Relaxed structures: NbCrN

Biaxial strain was applied to NbCrN in the (001) plane. Positive strain is tensile. The atoms and the rest of the lattice relaxed, so that the only stress is the imposed one.

NbCrN (P4/nmm), relaxed in PBE (our DFT code):
{"group": "P4/nmm", "origin": 2, "cell": {"a": 3.024, "c": 7.368}, "sites": [["Cr", "2c", 0.25, 0.25, 0.4142], ["N", "2c", 0.25, 0.25, 0.1392], ["Nb", "2c", 0.25, 0.25, 0.8243]]}

NbCrN (P4/nmm), relaxed in rev-vdW-DF2 (VASP):
{"group": "P4/nmm", "origin": 2, "cell": {"a": 3.029, "c": 7.34}, "sites": [["Cr", "2c", 0.25, 0.25, 0.416], ["N", "2c", 0.25, 0.25, 0.1393], ["Nb", "2c", 0.25, 0.25, 0.8225]]}

NbCrN (P4/nmm), -0.5% biaxial strain in the (001) plane, relaxed in PBE (our DFT code):
{"group": "P4/nmm", "origin": 2, "cell": {"a": 3.009, "c": 7.389}, "sites": [["Cr", "2c", 0.25, 0.25, 0.4141], ["N", "2c", 0.25, 0.25, 0.139], ["Nb", "2c", 0.25, 0.25, 0.8238]]}

NbCrN (P4/nmm), -0.5% biaxial strain in the (001) plane, relaxed in rev-vdW-DF2 (VASP):
{"group": "P4/nmm", "origin": 2, "cell": {"a": 3.014, "c": 7.36}, "sites": [["Cr", "2c", 0.25, 0.25, 0.4158], ["N", "2c", 0.25, 0.25, 0.1387], ["Nb", "2c", 0.25, 0.25, 0.8218]]}

NbCrN (P4/nmm), -0.5% biaxial strain in the (001) plane, relaxed in r2SCAN (our DFT code):
{"group": "P4/nmm", "origin": 2, "cell": {"a": 2.994, "c": 7.378}, "sites": [["Cr", "2c", 0.25, 0.25, 0.4148], ["N", "2c", 0.25, 0.25, 0.1377], ["Nb", "2c", 0.25, 0.25, 0.8212]]}

NbCrN (P4/nmm), -1% biaxial strain in the (001) plane, relaxed in PBE (our DFT code):
{"group": "P4/nmm", "origin": 2, "cell": {"a": 2.994, "c": 7.409}, "sites": [["Cr", "2c", 0.25, 0.25, 0.414], ["N", "2c", 0.25, 0.25, 0.1387], ["Nb", "2c", 0.25, 0.25, 0.8232]]}

NbCrN (P4/nmm), -1% biaxial strain in the (001) plane, relaxed in rev-vdW-DF2 (VASP):
{"group": "P4/nmm", "origin": 2, "cell": {"a": 2.999, "c": 7.381}, "sites": [["Cr", "2c", 0.25, 0.25, 0.4157], ["N", "2c", 0.25, 0.25, 0.1383], ["Nb", "2c", 0.25, 0.25, 0.8212]]}

NbCrN (P4/nmm), -1% biaxial strain in the (001) plane, relaxed in r2SCAN (our DFT code):
{"group": "P4/nmm", "origin": 2, "cell": {"a": 2.979, "c": 7.399}, "sites": [["Cr", "2c", 0.25, 0.25, 0.4147], ["N", "2c", 0.25, 0.25, 0.1374], ["Nb", "2c", 0.25, 0.25, 0.8207]]}

NbCrN (P4/nmm), -1.5% biaxial strain in the (001) plane, relaxed in PBE (our DFT code):
{"group": "P4/nmm", "origin": 2, "cell": {"a": 2.979, "c": 7.431}, "sites": [["Cr", "2c", 0.25, 0.25, 0.4139], ["N", "2c", 0.25, 0.25, 0.1383], ["Nb", "2c", 0.25, 0.25, 0.8225]]}

NbCrN (P4/nmm), -1.5% biaxial strain in the (001) plane, relaxed in rev-vdW-DF2 (VASP):
{"group": "P4/nmm", "origin": 2, "cell": {"a": 2.983, "c": 7.402}, "sites": [["Cr", "2c", 0.25, 0.25, 0.4155], ["N", "2c", 0.25, 0.25, 0.1378], ["Nb", "2c", 0.25, 0.25, 0.8206]]}

NbCrN (P4/nmm), -1.5% biaxial strain in the (001) plane, relaxed in r2SCAN (our DFT code):
{"group": "P4/nmm", "origin": 2, "cell": {"a": 2.964, "c": 7.422}, "sites": [["Cr", "2c", 0.25, 0.25, 0.4146], ["N", "2c", 0.25, 0.25, 0.1371], ["Nb", "2c", 0.25, 0.25, 0.82]]}

NbCrN (P4/nmm), -1.5% biaxial strain in the (001) plane, other dimensions held, relaxed in PBE (our DFT code):
{"group": "P4/nmm", "origin": 2, "cell": {"a": 2.979, "c": 7.368}, "sites": [["Cr", "2c", 0.25, 0.25, 0.4141], ["N", "2c", 0.25, 0.25, 0.138], ["Nb", "2c", 0.25, 0.25, 0.8232]]}

NbCrN (P4/nmm), -1.5% biaxial strain in the (001) plane, other dimensions held, relaxed in rev-vdW-DF2 (VASP):
{"group": "P4/nmm", "origin": 2, "cell": {"a": 2.983, "c": 7.338}, "sites": [["Cr", "2c", 0.25, 0.25, 0.4158], ["N", "2c", 0.25, 0.25, 0.1376], ["Nb", "2c", 0.25, 0.25, 0.8212]]}

NbCrN (P4/nmm), -1.5% biaxial strain in the (001) plane, other dimensions held, relaxed in r2SCAN (our DFT code):
{"group": "P4/nmm", "origin": 2, "cell": {"a": 2.964, "c": 7.358}, "sites": [["Cr", "2c", 0.25, 0.25, 0.4147], ["N", "2c", 0.25, 0.25, 0.1368], ["Nb", "2c", 0.25, 0.25, 0.8208]]}
